Relaxed structures: SnPtS2Se2

In SnPtS2Se2, every Sn atom was replaced by Ti, V, Zr or Hf. Each began in the structure of SnPtS2Se2, and the atoms and the lattice relaxed within its symmetry.

TiPtS2Se2 (P3m1), relaxed in PBE+D3(BJ) (VASP):
{"group": "P3m1", "cell": {"a": 3.554, "c": 10.994}, "sites": [["Pt", "1c", "2/3", "1/3", 0.6253], ["S", "1b", "1/3", "2/3", 0.0016], ["S", "1c", "2/3", "1/3", 0.2481], ["Se", "1a", 0, 0, 0.7531], ["Se", "1b", "1/3", "2/3", 0.4967], ["Ti", "1a", 0, 0, 0.1253]]}

VPtS2Se2 (P3m1), spin-polarized, unstable to distortion according to a learned potential, relaxed in PBE+D3(BJ) (VASP):
{"group": "P3m1", "cell": {"a": 3.515, "c": 10.749}, "sites": [["Pt", "1c", "2/3", "1/3", 0.6263], ["S", "1b", "1/3", "2/3", 0.0023], ["S", "1c", "2/3", "1/3", 0.2458], ["Se", "1a", 0, 0, 0.7591], ["Se", "1b", "1/3", "2/3", 0.4919], ["V", "1a", 0, 0, 0.1246]]}

ZrPtS2Se2 (P3m1), relaxed in PBE+D3(BJ) (VASP):
{"group": "P3m1", "cell": {"a": 3.676, "c": 11.236}, "sites": [["Pt", "1c", "2/3", "1/3", 0.6252], ["S", "1b", "1/3", "2/3", 0.9963], ["S", "1c", "2/3", "1/3", 0.2535], ["Se", "1a", 0, 0, 0.7436], ["Se", "1b", "1/3", "2/3", 0.5062], ["Zr", "1a", 0, 0, 0.125]]}

HfPtS2Se2 (P3m1), relaxed in PBE+D3(BJ) (VASP):
{"group": "P3m1", "cell": {"a": 3.657, "c": 11.353}, "sites": [["Hf", "1a", 0, 0, 0.1253], ["Pt", "1c", "2/3", "1/3", 0.6249], ["S", "1b", "1/3", "2/3", 0.9995], ["S", "1c", "2/3", "1/3", 0.2511], ["Se", "1a", 0, 0, 0.7431], ["Se", "1b", "1/3", "2/3", 0.5062]]}

TiPtS2Se2 (P3m1), held on the lattice of SnPtS2Se2, relaxed in PBE+D3(BJ) (VASP):
{"group": "P3m1", "cell": {"a": 3.707, "c": 11.06}, "sites": [["Pt", "1c", "2/3", "1/3", 0.6263], ["S", "1b", "1/3", "2/3", 0.0074], ["S", "1c", "2/3", "1/3", 0.2401], ["Se", "1a", 0, 0, 0.7457], ["Se", "1b", "1/3", "2/3", 0.5062], ["Ti", "1a", 0, 0, 0.1242]]}
